Relaxed structures: CaZn

In CaZn, every Ca atom was replaced by Sr or Cd. Each began in the structure of CaZn, and the atoms and the lattice relaxed within its symmetry.

CaZn (Pm-3m), relaxed in PBEsol (VASP):
{"group": "Pm-3m", "cell": {"a": 3.613}, "sites": [["Ca", "1a", 0, 0, 0], ["Zn", "1b", 0.5, 0.5, 0.5]]}

CaZn (Pm-3m), relaxed in PBEsol+D3(BJ) (GPAW):
{"group": "Pm-3m", "cell": {"a": 3.542}, "sites": [["Ca", "1a", 0, 0, 0], ["Zn", "1b", 0.5, 0.5, 0.5]]}

CaZn (Pm-3m), relaxed in TM (VASP):
{"group": "Pm-3m", "cell": {"a": 3.628}, "sites": [["Ca", "1a", 0, 0, 0], ["Zn", "1b", 0.5, 0.5, 0.5]]}

CaZn (Pm-3m), relaxed in HSE06 (VASP):
{"group": "Pm-3m", "cell": {"a": 3.705}, "sites": [["Ca", "1a", 0, 0, 0], ["Zn", "1b", 0.5, 0.5, 0.5]]}

CaZn (Pm-3m), relaxed in HSE12s (VASP):
{"group": "Pm-3m", "cell": {"a": 3.729}, "sites": [["Ca", "1a", 0, 0, 0], ["Zn", "1b", 0.5, 0.5, 0.5]]}

CaZn (Pm-3m), relaxed in vdW-DF-cx (SIESTA):
{"group": "Pm-3m", "cell": {"a": 3.563}, "sites": [["Ca", "1a", 0, 0, 0], ["Zn", "1b", 0.5, 0.5, 0.5]]}

CdZn (Pm-3m), unstable to distortion according to a learned potential, relaxed in PBEsol (VASP):
{"group": "Pm-3m", "cell": {"a": 3.3}, "sites": [["Cd", "1a", 0, 0, 0], ["Zn", "1b", 0.5, 0.5, 0.5]]}

CdZn (Pm-3m), unstable to distortion according to a learned potential, relaxed in PBEsol+D3(BJ) (GPAW):
{"group": "Pm-3m", "cell": {"a": 3.228}, "sites": [["Cd", "1a", 0, 0, 0], ["Zn", "1b", 0.5, 0.5, 0.5]]}

CdZn (Pm-3m), unstable to distortion according to a learned potential, relaxed in r2SCAN (GPAW):
{"group": "Pm-3m", "cell": {"a": 3.316}, "sites": [["Cd", "1a", 0, 0, 0], ["Zn", "1b", 0.5, 0.5, 0.5]]}

CdZn (Pm-3m), unstable to distortion according to a learned potential, relaxed in TM (VASP):
{"group": "Pm-3m", "cell": {"a": 3.268}, "sites": [["Cd", "1a", 0, 0, 0], ["Zn", "1b", 0.5, 0.5, 0.5]]}

CdZn (Pm-3m), unstable to distortion according to a learned potential, relaxed in HSE06 (VASP):
{"group": "Pm-3m", "cell": {"a": 3.362}, "sites": [["Cd", "1a", 0, 0, 0], ["Zn", "1b", 0.5, 0.5, 0.5]]}

CdZn (Pm-3m), unstable to distortion according to a learned potential, relaxed in HSE12s (VASP):
{"group": "Pm-3m", "cell": {"a": 3.374}, "sites": [["Cd", "1a", 0, 0, 0], ["Zn", "1b", 0.5, 0.5, 0.5]]}

CdZn (Pm-3m), unstable to distortion according to a learned potential, relaxed in vdW-DF-cx (SIESTA):
{"group": "Pm-3m", "cell": {"a": 3.259}, "sites": [["Cd", "1a", 0, 0, 0], ["Zn", "1b", 0.5, 0.5, 0.5]]}
